Triclinic NSe2O from first principles

This crystal was derived from NS2O (P-1) by replacing S by Se.

Structure relaxed by r2SCAN+D3(BJ) in our DFT code. Also run on that structure: the hybrid HSE06+D3(BJ) (VASP). Relaxed separately: rVV10 (our DFT code).

Computing times, on virtual CPUs of a shared AMD EPYC server
Method | k-points | One run
r2SCAN+D3(BJ) (our DFT code) | 8×5×4 | 1.9 min on 2 CPUs
rVV10 (our DFT code) | 8×5×4 | 80 s on 2 CPUs
TASK (VASP) | 8×5×4 | not given
M08-SO (VASP) | 5×3×2 | not given
HSE06+D3(BJ) (VASP) | 5×3×2 | not given
One run is the wall time to compute the 16-atom cell from scratch, at fixed geometry with those k-points, plus any analysis of its bands, orbitals and charges, which differs between methods.

{"space_group": "P-1 (No. 2)", "abc_angstrom": [4.164, 7.879, 10.382], "angles": [108.34, 90.35, 104.95], "sites": [["N", "2i", 0.1619, 0.2253, 0.2159], ["N", "2i", 0.7686, 0.1167, 0.6081], ["O", "2i", 0.1827, 0.436, 0.594], ["O", "2i", 0.5321, 0.3217, 0.0207], ["Se", "2i", 0.0473, 0.1827, 0.7615], ["Se", "2i", 0.1479, 0.7355, 0.4865], ["Se", "2i", 0.2957, 0.0165, 0.1393], ["Se", "2i", 0.3028, 0.3967, 0.1448]]}

Property | Method and value
Band gap (eV) | r2SCAN+D3(BJ) gives 1.06, HSE06+D3(BJ) gives 1.68, rVV10 gives 0.67
Formation energy (eV/atom) | r2SCAN+D3(BJ) gives 0.240, rVV10 gives 0.207
Volume per atom (Å³) | r2SCAN+D3(BJ) gives 19.43, rVV10 gives 19.36
Bulk modulus (GPa) | rVV10 gives 17

In r2SCAN+D3(BJ) the gap is indirect; the valence edge is mainly Se p and O p; the conduction edge is mainly Se p and N p. M08-SO typically makes a semiconductor's gap 1.7 eV too wide. The hybrid M08-SO in the program VASP disagrees on the band gap, giving 4.00 eV.

At 0 K, r2SCAN+D3(BJ) finds no imaginary vibration at the zone centre. In r2SCAN+D3(BJ) it is unstable against its elements.